Computed properties of TaNb3N4 (Pmm2)

The starting structure is that of NbN (P6_3/mmc), with 1/4 of the Nb replaced by Ta in one ordered arrangement.

How was it computed?
The DFT code relaxed the cell in PBEsol, with the DFT code's soft PAW datasets, plane waves to 420 eV, Gaussian smearing of 0.1 eV. A copy was also relaxed with the machine-learned potential PET-MAD-S 1.6.

Computing times, on virtual CPUs of a shared Intel Xeon (Granite Rapids) server
Method | k-points | One run
PBEsol | 12×3×7 | 3.1 min on 1 CPU
r2SCAN | 12×3×7 | 4.9 min on 2 CPUs
PET-MAD-S 1.6 | n/a | under 1 s on 1 CPU
One run is the wall time to compute the 16-atom cell from scratch, at fixed geometry with those k-points, plus any analysis of its bands, orbitals and charges, which differs between methods.

A machine-learned potential finds that this structure, once disturbed, distorts and gains at least 21 meV per atom. The density of states is a broadened average over interpolated bands, and can be 20% or more from the value at the Fermi level itself.

Where are the atoms?
The crystal is orthorhombic (Pmm2). Its primitive cell in extended XYZ format, in Å:
16
Lattice="2.9531 0 0 0 11.2194 0 0 0 5.116" pbc="T T T"
N 0 8.405 0.017
N 0 2.815 0.017
N 1.477 0 4.26
N 0 5.61 3.384
N 1.477 8.407 2.541
N 1.477 2.812 2.541
N 0 0 1.709
N 1.477 5.61 0.879
Nb 1.477 7.044 4.254
Nb 0 9.781 3.419
Nb 0 1.439 3.419
Nb 1.477 4.176 4.254
Nb 1.477 9.793 0.846
Nb 1.477 1.426 0.846
Ta 0 7.053 1.712
Ta 0 4.166 1.712

What does the calculation predict?
Formation energy (eV/atom): PBEsol gives −1.126, PET-MAD-S 1.6 gives −1.152
Volume per atom (Å³): PBEsol gives 10.59, PET-MAD-S 1.6 gives 10.92
Bulk modulus (GPa): PET-MAD-S 1.6 gives 277
Density of states within 0.4 eV of E_F (states/eV per atom): PBEsol gives 0.51

It has no band gap in PBEsol, and the states at the Fermi level are mainly Nb d.

What is known of its stability?
At 0 K, PET-MAD-S 1.6 finds it unstable, with imaginary vibration in a supercell of 64 atoms (down to 86i cm⁻¹).